Relaxed structures: SiC

A uniaxial stress strained SiC along [1-100]. Positive strain is tensile. The atoms and the rest of the lattice relaxed, so that the only stress is the imposed one.

SiC (R3m), -0.8% uniaxial strain along [1-100], relaxed in PBEsol (VASP):
{"group": "Cm", "cell": {"a": 5.292, "b": 3.086, "c": 22.763, "beta": 94.47}, "sites": [["C", "2a", 0.0278, 0.5, 0.5835], ["C", "2a", 0.081, 0, 0.2498], ["C", "2a", 0.1022, 0.5, 0.8057], ["C", "2a", 0.1767, 0.5, 0.0279], ["C", "2a", 0.2299, 0, 0.6943], ["C", "2a", 0.3255, 0.5, 0.4721], ["C", "2a", 0.3789, 0, 0.1389], ["C", "2a", 0.4534, 0, 0.3612], ["C", "2a", 0.4744, 0.5, 0.9166], ["Si", "2a", 0.0016, 0, 0], ["Si", "2a", 0.0549, 0.5, 0.6667], ["Si", "2a", 0.1097, 0, 0.3333], ["Si", "2a", 0.1308, 0.5, 0.8889], ["Si", "2a", 0.2039, 0.5, 0.1112], ["Si", "2a", 0.2586, 0, 0.7778], ["Si", "2a", 0.3527, 0.5, 0.5555], ["Si", "2a", 0.4061, 0, 0.2222], ["Si", "2a", 0.4819, 0, 0.4444]]}

SiC (R3m), -1.6% uniaxial strain along [1-100], relaxed in PBEsol (VASP):
{"group": "Cm", "cell": {"a": 5.249, "b": 3.092, "c": 22.776, "beta": 94.45}, "sites": [["C", "2a", 0.0278, 0.5, 0.5835], ["C", "2a", 0.0786, 0, 0.2499], ["C", "2a", 0.1026, 0.5, 0.8058], ["C", "2a", 0.1774, 0.5, 0.028], ["C", "2a", 0.2283, 0, 0.6944], ["C", "2a", 0.3271, 0.5, 0.4721], ["C", "2a", 0.378, 0, 0.139], ["C", "2a", 0.453, 0, 0.3612], ["C", "2a", 0.4768, 0.5, 0.9166], ["Si", "2a", 0.0033, 0, 0], ["Si", "2a", 0.0543, 0.5, 0.6666], ["Si", "2a", 0.1083, 0, 0.3332], ["Si", "2a", 0.1321, 0.5, 0.8889], ["Si", "2a", 0.204, 0.5, 0.1111], ["Si", "2a", 0.2579, 0, 0.7777], ["Si", "2a", 0.3536, 0.5, 0.5555], ["Si", "2a", 0.4046, 0, 0.2221], ["Si", "2a", 0.4824, 0, 0.4444]]}

SiC (R3m), -2.4% uniaxial strain along [1-100], relaxed in PBEsol (VASP):
{"group": "Cm", "cell": {"a": 5.207, "b": 3.098, "c": 22.788, "beta": 94.44}, "sites": [["C", "2a", 0.0207, 0, 0.0833], ["C", "2a", 0.0474, 0.5, 0.6387], ["C", "2a", 0.1228, 0.5, 0.861], ["C", "2a", 0.1712, 0, 0.5278], ["C", "2a", 0.2735, 0.5, 0.3056], ["C", "2a", 0.3218, 0, 0.972], ["C", "2a", 0.3969, 0, 0.1942], ["C", "2a", 0.4239, 0.5, 0.7501], ["C", "2a", 0.4723, 0, 0.4165], ["Si", "2a", 0.0171, 0.5, 0.5557], ["Si", "2a", 0.0969, 0.5, 0.7779], ["Si", "2a", 0.1454, 0, 0.4446], ["Si", "2a", 0.2428, 0.5, 0.2223], ["Si", "2a", 0.2959, 0, 0.8889], ["Si", "2a", 0.3666, 0, 0.1112], ["Si", "2a", 0.3933, 0.5, 0.6668], ["Si", "2a", 0.4464, 0, 0.3334], ["Si", "2a", 0.4949, 0.5, 0]]}

SiC (R3m), -2.4% uniaxial strain along [1-100], other dimensions held, relaxed in PBEsol (VASP):
{"group": "Cm", "cell": {"a": 5.207, "b": 3.08, "c": 22.745, "beta": 94.38}, "sites": [["C", "2a", 0.0277, 0.5, 0.5836], ["C", "2a", 0.0774, 0, 0.2499], ["C", "2a", 0.1028, 0.5, 0.8058], ["C", "2a", 0.1777, 0.5, 0.0281], ["C", "2a", 0.2275, 0, 0.6944], ["C", "2a", 0.3278, 0.5, 0.4722], ["C", "2a", 0.3776, 0, 0.139], ["C", "2a", 0.4528, 0, 0.3613], ["C", "2a", 0.4779, 0.5, 0.9167], ["Si", "2a", 0.0041, 0, 0.9999], ["Si", "2a", 0.054, 0.5, 0.6666], ["Si", "2a", 0.1075, 0, 0.3332], ["Si", "2a", 0.1327, 0.5, 0.8888], ["Si", "2a", 0.2041, 0.5, 0.1111], ["Si", "2a", 0.2576, 0, 0.7777], ["Si", "2a", 0.3541, 0.5, 0.5554], ["Si", "2a", 0.404, 0, 0.222], ["Si", "2a", 0.4826, 0, 0.4443]]}
